Relaxed structures from a DFT study of InGaZnO4 (R3m) with Sc on 25% of the In sites (3.1×10²¹ cm⁻³); crystal with Ga and Zn in separate layers, periodic array of neutral dopants, at the undoped r2SCAN lattice

They can include metastable forms, forms that only their symmetry keeps from distorting, and reference structures, such as a clean host or a free molecule. Many lattices were held, and may come from another functional.

A doped cell (Ga4In3ScZn4O16), relaxed in r2SCAN on the undoped crystal's lattice:
{"group": "R3m", "cell": {"a": 6.621, "c": 25.765}, "sites": [["Ga", "3a", 0, 0, 0.5687], ["Ga", "9b", 0.1668, 0.3335, 0.9018], ["In", "9b", 0.0002, 0.5001, 0.7847], ["O", "3a", 0, 0, 0.0771], ["O", "3a", 0, 0, 0.4924], ["O", "3a", 0, 0, 0.6451], ["O", "3a", 0, 0, 0.9027], ["O", "9b", 0.0048, 0.5024, 0.4927], ["O", "9b", 0.1667, 0.3334, 0.2356], ["O", "9b", 0.167, 0.334, 0.9787], ["O", "9b", 0.1703, 0.3406, 0.4109], ["Sc", "3a", 0, 0, 0.7852], ["Zn", "3a", 0, 0, 0.0003], ["Zn", "9b", 0.1669, 0.3338, 0.3344]]}
